Orthorhombic MgGeSbAs from first principles

MgGeSbAs was derived from MgGeAs2 (I-42d) by replacing 50% of the As by Sb in an ordered pattern.

Method
VASP relaxed the cell in HSE06, with PBE PAW potentials (Mg, Ge_d, As, Sb_GW), a 500 eV cutoff, Gaussian smearing of 0.02 eV, 25% exact exchange screened at 0.2 1/Å, and energies, forces and stresses corrected to twice the k-points along each axis by r2SCAN's change. A copy was also relaxed with r2SCAN (VASP) and the machine-learned potential PET-OMat-S+D3(BJ).

Computing times, on virtual CPUs of a shared Intel Xeon server
Method | k-points | One run
HSE06 (VASP) | 3×3×3 | 6.4 min on 4 CPUs
r2SCAN (VASP) | 5×5×5 | 4.8 min on 1 CPU
LAK (VASP) | 5×5×5 | 6.7 min on 1 CPU
mBEEF (VASP) | 5×5×5 | 5.1 min on 1 CPU
LC-ωPBE (VASP) | 3×3×3 | 9.6 min on 2 CPUs
PET-OMat-S+D3(BJ) | n/a | under 1 s on 1 CPU
One run is the wall time to compute the 8-atom cell from scratch, at fixed geometry with those k-points, plus any analysis of its bands, orbitals and charges, which differs between methods. Semilocal runs correct the energies, forces and stresses of HSE06 (VASP) for a coarse k-mesh, and a single run's time leaves them out.

Spin-orbit coupling is left out of the properties listed below, though the crystal holds Sb. The HSE06 k-mesh is coarse, which can put its gap about 0.05 eV off.

Structure
data_MgGeSbAs
_symmetry_space_group_name_H-M 'I212121'
_symmetry_Int_Tables_number 24
_cell_length_a 6.106
_cell_length_b 6.246
_cell_length_c 11.649
_cell_angle_alpha 90
_cell_angle_beta 90
_cell_angle_gamma 90
loop_
_atom_site_label
_atom_site_fract_x
_atom_site_fract_y
_atom_site_fract_z
Mg1 0 0.25 0.6081
Ge1 0 0.25 0.1186
Sb1 0.762 0 0.25
As1 0.25 0.0334 0

Stability
At 0 K, PET-OMat-S+D3(BJ) finds no imaginary vibration in a supercell of 64 atoms. Its HSE06 energy of mixing from MgGeAs2 and MgGeSb2 in the I-42d structure is +23 meV/atom.

Properties
Method | Band gap (eV) | Formation energy (eV/atom) | Volume per atom (Å³) | Bulk modulus (GPa)
HSE06 | 0.98 | −0.223 | 27.77 | n/a
r2SCAN | 0.69 | −0.226 | 27.85 | n/a
PET-OMat-S+D3(BJ) | n/a | −0.082 | 27.62 | 48

In HSE06 the gap is direct; the valence edge is mainly Sb p and As p. LC-ωPBE typically makes a semiconductor's gap 4.5 eV too wide. The hybrid LC-ωPBE in the program VASP disagrees on the band gap, giving 5.05 eV. LDA in the program GPAW disagrees on the band gap, giving 0.21 eV.